Relaxed structures: Pt3S2Se2Te2

One point defect at a time was put into Pt3S2Se2Te2: Se vacancy (site 2 of 2); Te vacancy (site 2 of 2); S interstitial. The perfect cell has 36 atoms. Its lattice was held, and the atoms relaxed.

Pt3S2Se2Te2 (Cm), relaxed in r2SCAN+D3(BJ):
{"group": "Cm", "cell": {"a": 19.572, "b": 3.76, "c": 5.256, "beta": 91.12}, "sites": [["Pt", "2a", 0.0043, 0, 0.0251], ["Pt", "2a", 0.1649, 0.5, 0.0063], ["Pt", "2a", 0.3308, 0, 0.9843], ["S", "2a", 0.1089, 0, 0.8034], ["S", "2a", 0.2225, 0, 0.2093], ["Se", "2a", 0.0593, 0.5, 0.2871], ["Se", "2a", 0.3887, 0.5, 0.2388], ["Te", "2a", 0.2721, 0.5, 0.7053], ["Te", "2a", 0.448, 0, 0.7406]]}

Pt3S2Se2Te2 (started in Cm), relaxed in rVV10 (doubtful: it relaxed to a cell whose proportions differ from the given one's by over 8%):
36
Lattice="0.066 7.6891 5.2744 -0.066 7.6891 -5.2744 -10.0023 -1.9223 -0.1146" pbc="T T T"
Pt -0.157 7.689 -5.138
S -4.509 7.689 -4.208
Se -7.832 5.767 -4.083
Se -1.242 5.767 -3.744
Se -1.242 9.612 -3.744
Te -5.46 1.922 -1.647
Te -5.46 5.766 -1.647
Te -5.46 9.611 -1.647
Te -8.974 3.845 -1.488
Te -8.974 7.689 -1.488
Te -8.974 11.534 -1.488
S -2.187 3.845 -1.079
S -2.187 7.689 -1.079
S -2.187 11.534 -1.079
Pt -6.616 0 -0.162
Pt -6.616 3.844 -0.162
Pt -6.616 7.689 -0.162
Pt -6.616 11.533 -0.162
Pt -3.298 1.922 -0.007
Pt -3.298 5.767 -0.007
Pt -3.298 9.612 -0.007
Pt -3.298 13.456 -0.007
Pt -0.091 3.845 0.136
Pt -0.091 7.689 0.136
Pt -0.091 11.534 0.136
S -4.443 3.845 1.066
S -4.443 7.689 1.066
S -4.443 11.534 1.066
Se -7.766 1.922 1.191
Se -7.766 5.767 1.191
Se -7.766 9.611 1.191
Se -1.176 5.767 1.53
Se -1.176 9.612 1.53
Te -5.394 5.766 3.628
Te -8.908 7.689 3.787
S -2.121 7.689 4.195

A neutral Se vacancy (site 2 of 2) in Pt3S2Se2Te2 (Cm), 36-atom cell, relaxed in r2SCAN+D3(BJ):
35
Lattice="0.0531 7.5199 5.256 -0.0531 7.5199 -5.256 -9.7857 -1.88 -0.0925" pbc="T T T"
Pt -0.155 7.523 -5.144
S -4.426 7.537 -4.163
Se -1.18 9.396 -3.795
Se -1.165 5.667 -3.747
Te -5.336 1.886 -1.632
Te -5.401 5.645 -1.618
Te -5.334 9.399 -1.606
Te -8.765 3.786 -1.472
Te -8.775 7.515 -1.443
Te -8.751 11.308 -1.387
S -2.134 3.752 -1.098
S -2.14 7.534 -1.071
S -2.141 11.297 -1.019
Pt -6.47 -0.002 -0.143
Pt -6.472 3.733 -0.147
Pt -6.473 7.544 -0.129
Pt -6.473 11.283 -0.119
Pt -3.228 1.875 -0.029
Pt -3.228 5.636 -0.044
Pt -3.229 9.399 0.004
Pt -3.224 13.171 0.049
Pt -0.077 3.758 0.093
Pt -0.089 7.519 0.132
Pt -0.078 11.285 0.152
S -4.322 3.754 1.033
S -4.329 7.512 1.049
S -4.373 11.275 1.111
Se -7.602 1.827 1.171
Se -7.588 5.632 1.176
Se -7.592 9.449 1.209
Se -1.171 5.626 1.456
Se -1.16 9.394 1.504
Te -5.301 5.629 3.714
Te -8.691 7.476 3.842
S -2.149 7.496 4.171

A neutral Se vacancy (site 2 of 2) in Pt3S2Se2Te2 (Cm), 36-atom cell, relaxed in rVV10 (doubtful: it relaxed to a cell whose proportions differ from the given one's by over 8%):
35
Lattice="0.066 7.6891 5.2744 -0.066 7.6891 -5.2744 -10.0023 -1.9223 -0.1146" pbc="T T T"
Pt -0.174 7.692 -5.151
S -4.538 7.708 -4.179
Se -1.226 9.602 -3.78
Se -1.212 5.792 -3.743
Te -5.451 1.943 -1.682
Te -5.512 5.769 -1.661
Te -5.444 9.597 -1.662
Te -8.958 3.868 -1.507
Te -8.969 7.68 -1.489
Te -8.94 11.568 -1.425
S -2.174 3.841 -1.115
S -2.183 7.696 -1.094
S -2.184 11.547 -1.053
Pt -6.608 0 -0.158
Pt -6.612 3.819 -0.159
Pt -6.614 7.712 -0.15
Pt -6.612 11.534 -0.141
Pt -3.3 1.921 -0.039
Pt -3.3 5.763 -0.043
Pt -3.297 9.606 -0.011
Pt -3.294 13.468 0.028
Pt -0.081 3.844 0.111
Pt -0.097 7.688 0.141
Pt -0.083 11.537 0.151
S -4.422 3.838 1.047
S -4.429 7.685 1.058
S -4.472 11.523 1.109
Se -7.768 1.869 1.187
Se -7.762 5.763 1.19
Se -7.762 9.661 1.21
Se -1.199 5.756 1.498
Se -1.191 9.608 1.533
Te -5.414 5.758 3.688
Te -8.869 7.644 3.833
S -2.188 7.673 4.156

A neutral Te vacancy (site 2 of 2) in Pt3S2Se2Te2 (Cm), 36-atom cell, relaxed in r2SCAN+D3(BJ):
35
Lattice="0.0531 7.5199 5.256 -0.0531 7.5199 -5.256 -9.7857 -1.88 -0.0925" pbc="T T T"
Pt -0.132 7.484 -5.188
S -4.386 7.511 -4.226
Se -7.662 5.65 -4.106
Se -1.181 5.629 -3.812
Se -1.121 9.393 -3.805
Te -5.331 1.911 -1.577
Te -5.411 9.343 -1.57
Te -5.394 5.69 -1.541
Te -8.788 11.147 -1.453
Te -8.777 3.896 -1.426
S -2.154 3.79 -1.066
S -2.098 7.55 -1.052
S -2.103 11.232 -1.069
Pt -6.467 -0.002 -0.177
Pt -6.485 3.779 -0.107
Pt -6.517 7.519 -0.055
Pt -6.495 11.26 -0.139
Pt -3.209 1.887 -0.004
Pt -3.22 5.664 0.021
Pt -3.244 9.384 0.001
Pt -3.215 13.146 -0.02
Pt -0.077 3.799 0.087
Pt -0.082 7.602 0.198
Pt -0.085 11.196 0.176
S -4.352 11.275 1.047
S -4.334 3.762 1.075
S -4.312 7.53 1.09
Se -7.606 1.861 1.169
Se -7.635 5.679 1.209
Se -7.639 9.37 1.194
Se -1.12 5.643 1.476
Se -1.158 9.409 1.525
Te -5.287 5.612 3.655
Te -8.726 7.527 3.782
S -2.097 7.509 4.161

A neutral Te vacancy (site 2 of 2) in Pt3S2Se2Te2 (Cm), 36-atom cell, relaxed in rVV10 (doubtful: it relaxed to a cell whose proportions differ from the given one's by over 8%):
35
Lattice="0.066 7.6891 5.2744 -0.066 7.6891 -5.2744 -10.0023 -1.9223 -0.1146" pbc="T T T"
Pt -0.152 7.655 -5.179
S -4.498 7.683 -4.22
Se -7.84 5.77 -4.099
Se -1.233 5.765 -3.781
Se -1.174 9.609 -3.773
Te -5.444 1.945 -1.618
Te -5.507 5.812 -1.599
Te -5.527 9.561 -1.624
Te -8.97 3.967 -1.477
Te -8.981 11.414 -1.49
S -2.196 3.869 -1.086
S -2.141 7.714 -1.095
S -2.148 11.496 -1.102
Pt -6.604 -0.002 -0.178
Pt -6.634 11.515 -0.156
Pt -6.627 3.862 -0.134
Pt -6.665 7.688 -0.102
Pt -3.279 1.929 -0.002
Pt -3.29 5.789 0.008
Pt -3.31 9.595 -0.021
Pt -3.288 13.445 -0.017
Pt -0.086 3.883 0.105
Pt -0.087 7.767 0.177
Pt -0.091 11.454 0.164
S -4.439 3.853 1.084
S -4.393 7.699 1.09
S -4.446 11.52 1.056
Se -7.776 1.914 1.186
Se -7.811 5.817 1.185
Se -7.814 9.566 1.177
Se -1.156 5.763 1.513
Se -1.173 9.617 1.529
Te -5.388 5.744 3.636
Te -8.903 7.694 3.779
S -2.126 7.68 4.171

A neutral S interstitial in Pt3S2Se2Te2 (Cm), 36-atom cell, relaxed in r2SCAN+D3(BJ):
37
Lattice="0.0531 7.5199 5.256 -0.0531 7.5199 -5.256 -9.7857 -1.88 -0.0925" pbc="T T T"
Se -7.794 5.674 -4.195
S -3.594 7.52 -4.085
Se -1.099 5.653 -3.877
S -5.509 7.496 -3.651
Te -5.352 1.881 -1.596
Te -8.739 3.835 -1.452
Te -8.699 11.222 -1.521
Te -5.348 5.597 -1.4
Te -8.719 7.475 -1.379
Te -5.338 9.436 -1.431
S -2.209 3.869 -1.182
S -2.116 11.174 -1.113
S -2.136 7.525 -0.939
Pt -6.686 0 -0.313
Pt -3.125 1.9 -0.142
Pt -6.457 11.333 -0.076
Pt -3.095 13.132 -0.114
Pt -6.476 3.708 -0.043
Pt -0.125 3.796 -0.044
Pt -6.462 7.522 0.007
Pt -3.219 5.639 0.106
Pt -3.213 9.408 0.098
Pt -0.036 11.266 0.094
Pt -0.06 7.512 0.208
Se -7.756 1.829 1.085
S -4.294 3.68 1.096
S -4.287 11.357 1.096
S -4.329 7.533 1.213
Se -7.605 9.453 1.235
Se -1.062 1.893 1.301
Se -7.595 5.606 1.287
Se -1.098 5.582 1.516
Se -1.123 9.432 1.528
Te -8.818 7.557 3.538
Te -5.262 5.648 3.66
S -2.047 7.502 3.924
Pt -0.035 7.512 5.157

A neutral S interstitial in Pt3S2Se2Te2 (Cm), 36-atom cell, relaxed in rVV10 (doubtful: it relaxed to a cell whose proportions differ from the given one's by over 8%):
37
Lattice="0.066 7.6891 5.2744 -0.066 7.6891 -5.2744 -10.0023 -1.9223 -0.1146" pbc="T T T"
Se -7.979 5.789 -4.165
S -3.67 7.686 -4.089
Se -1.144 5.759 -3.849
S -5.62 7.672 -3.652
Te -5.464 1.91 -1.629
Te -8.897 11.495 -1.552
Te -8.936 3.894 -1.502
Te -5.463 5.703 -1.464
Te -8.917 7.654 -1.455
Te -5.461 9.672 -1.49
S -2.241 3.946 -1.195
S -2.162 11.436 -1.152
S -2.179 7.69 -0.996
Pt -6.833 0 -0.302
Pt -3.189 1.948 -0.139
Pt -6.619 3.789 -0.067
Pt -6.6 11.591 -0.086
Pt -3.162 13.42 -0.121
Pt -0.132 3.881 -0.009
Pt -6.604 7.691 -0.046
Pt -3.29 5.771 0.08
Pt -3.283 9.616 0.061
Pt -0.044 11.519 0.083
Pt -0.068 7.682 0.176
Se -7.927 1.892 1.123
S -4.399 3.786 1.107
S -4.383 11.591 1.102
S -4.43 7.702 1.187
Se -7.773 9.651 1.223
Se -7.769 5.739 1.261
Se -1.102 1.943 1.372
Se -1.132 5.735 1.541
Se -1.149 9.632 1.525
Te -5.369 5.784 3.646
Te -9.003 7.721 3.554
S -2.058 7.671 3.932
Pt -0.028 7.681 5.223
